Magnetic moments of GdFe2BC (Cmcm)

The starting structure is that of SmFe2SiC (Cmcm), with Sm replaced by Gd, and Si replaced by B.

VASP relaxed the atoms and the lattice in PBE+U, with PBE PAW potentials (B, C, Fe_pv, Gd), a 520 eV cutoff, Gaussian smearing of 0.1 eV, U = 6 eV on Gd f and 8×8×4 k-points along the computed cell's own vectors. The spins are collinear and spin–orbit coupling is left out, so no moment has an orbital part. An atom's moment is the part within a sphere round it, so the atoms' moments needn't add up to the cell's. In a test, such moments on V to Ni lay typically 0.2 to 0.4 μB from measured ordered moments. In a test, a search of spin orders like the one below ended with antiparallel spins for three in four known antiferromagnets, and with parallel ones for seven in eight ferromagnets.

Computing times, on virtual CPUs of a shared server
Method | k-points | Work | Runs | Total CPU time
PBE+U (VASP) | 8×8×4 | 1 cell of 10 atoms, relaxed | 5 | 5.6 h
A total includes any relaxation, mostly from another method's geometry, and further runs for band edges, spin states, other properties or references, whose cells and meshes can differ.

The PBE+U formation energy is against the pure elements, each relaxed by the same method, and has no fitted corrections. In a test on known compounds, such values lay typically 0.05 eV per atom from measured enthalpies, and over 0.18 in one case of ten. It doesn't show whether the crystal is stable against other compounds.

Property | Method and value
Net spin moment of the 10-atom cell | PBE+U gives 10.52 μB
Formation energy | PBE+U gives −0.232 eV/atom
Volume | PBE+U gives 11.86 Å³ per atom

In PBE+U the state given has antiparallel spins that don't cancel, and no gap or one of under 0.1 eV. Its spins started with sizes of 3 μB on Fe and 7 μB on Gd. The crystal was first relaxed from a start with the spin of Gd opposed to those of the 3d metals, and two other patterns of signs were then tried at that geometry. The first state is the one given. The nearest other had parallel spins, with a net moment of 17.81 μB for this cell, and lay 4 meV per atom of Fe or Gd above it. So small a difference leaves the true order open. The relaxation kept the symmetry of the atoms and their starting spins. Any distortions of under 0.02 Å were then averaged out.

The crystal is orthorhombic (Cmcm). Its 10-atom cell in fractional coordinates:
a, b, c = 5.306, 5.306, 6.677 Å; α, β, γ = 90°, 90°, 140.9°
B 0.2696 0.7304 0.75
B 0.7304 0.2696 0.25
C 0 0 0.5
C 0 0 0
Fe 0.8241 0.1759 0.5633
Fe 0.1759 0.8241 0.4367
Fe 0.1759 0.8241 0.0633
Fe 0.8241 0.1759 0.9367
Gd 0.5483 0.4517 0.75
Gd 0.4517 0.5483 0.25

Spin moments in μB, in the same order of atoms:
PBE+U: 0.05 0.05 0.06 0.06 −1.02 −1.02 −1.02 −1.02 6.89 6.89